MnCoW2O8 (P2)

The starting structure is that of MnWO4 (P2/c), with 1/2 of the Mn replaced by Co in one ordered arrangement.

We optimised the atoms and lattice with plane-wave PBEsol in VASP, keeping the symmetry. For comparison we relaxed it with the machine-learned potential CHGNet 0.3.0.

Computing times, on virtual CPUs of a shared server
Method | k-points | One run
PBEsol (VASP) | 5×4×5 | 2.7 min on 6 CPUs
CHGNet 0.3.0 | n/a | under 1 s on 1 CPU
One run is the wall time to compute the 12-atom cell from scratch, at fixed geometry with those k-points, plus any analysis of its bands, orbitals and charges, which differs between methods.

PBEsol often misses the gap of magnetic compounds like this one. The formation energy's elemental references include antiferromagnetic fcc Mn. The spins were started parallel, and another order may lie lower.

The crystal is monoclinic (P2). Its primitive cell in extended XYZ format, in Å:
12
Lattice="-0.0343 0 -4.6306 0 5.6697 0 4.9432 0 0.0004" pbc="T T T"
O 4.143 3.55 -3.423
O 0.766 3.55 -1.207
O 3.206 2.142 -1.21
O 1.703 2.142 -3.42
O 4.03 0.624 -3.616
O 0.878 0.624 -1.015
O 3.349 5.048 -1.03
O 1.56 5.048 -3.6
Mn -0.017 1.918 -2.315
Co 2.454 3.724 -2.315
W 0 4.671 0
W 2.472 0.978 0

Mn has 6 O at 2.04 to 2.12 Å; Co has 6 O at 2.03 to 2.07 Å; W has 6 O at 1.82 to 2.11 Å.

Property | PBEsol | CHGNet 0.3.0
Formation energy (eV/atom) | −1.861 | n/a
Spin moment per atom (μB) | 0.64 | n/a
Volume per atom (Å³) | 10.81 | 11.86
Bulk modulus (GPa) | n/a | 103

It has no band gap in PBEsol. Local-orbital PBE in the program CP2K has no result, as it didn't converge within the allowed steps.

At 0 K, CHGNet 0.3.0 finds no imaginary vibration in a supercell of 48 atoms.